Relaxed structures: KRbMn2F6

Biaxial strain was applied to KRbMn2F6 in the (001) plane. Positive strain is tensile. The atoms and the rest of the lattice relaxed, so that the only stress is the imposed one.

KRbMn2F6 (Fm-3m), +0.75% biaxial strain in the (001) plane, spin-polarized, relaxed in PBE (GPAW):
{"group": "I4/mmm", "cell": {"a": 6.091, "c": 8.502}, "sites": [["F", "4c", 0, 0.5, 0], ["F", "8f", 0.25, 0.25, 0.25], ["K", "2a", 0, 0, 0], ["Mn", "4d", 0, 0.5, 0.25], ["Rb", "2b", 0, 0, 0.5]]}

KRbMn2F6 (Fm-3m), +1.5% biaxial strain in the (001) plane, spin-polarized, relaxed in PBE (GPAW):
{"group": "I4/mmm", "cell": {"a": 6.136, "c": 8.455}, "sites": [["F", "4c", 0, 0.5, 0], ["F", "8f", 0.25, 0.25, 0.25], ["K", "2a", 0, 0, 0], ["Mn", "4d", 0, 0.5, 0.25], ["Rb", "2b", 0, 0, 0.5]]}

KRbMn2F6 (Fm-3m), +2.25% biaxial strain in the (001) plane, spin-polarized, relaxed in PBE (GPAW):
{"group": "I4/mmm", "cell": {"a": 6.182, "c": 8.411}, "sites": [["F", "4c", 0, 0.5, 0], ["F", "8f", 0.25, 0.25, 0.25], ["K", "2a", 0, 0, 0], ["Mn", "4d", 0, 0.5, 0.25], ["Rb", "2b", 0, 0, 0.5]]}

KRbMn2F6 (Fm-3m), +2.25% biaxial strain in the (001) plane, other dimensions held, spin-polarized, relaxed in PBE (GPAW):
{"group": "I4/mmm", "cell": {"a": 6.182, "c": 8.55}, "sites": [["F", "4c", 0, 0.5, 0], ["F", "8f", 0.25, 0.25, 0.25], ["K", "2a", 0, 0, 0], ["Mn", "4d", 0, 0.5, 0.25], ["Rb", "2b", 0, 0, 0.5]]}
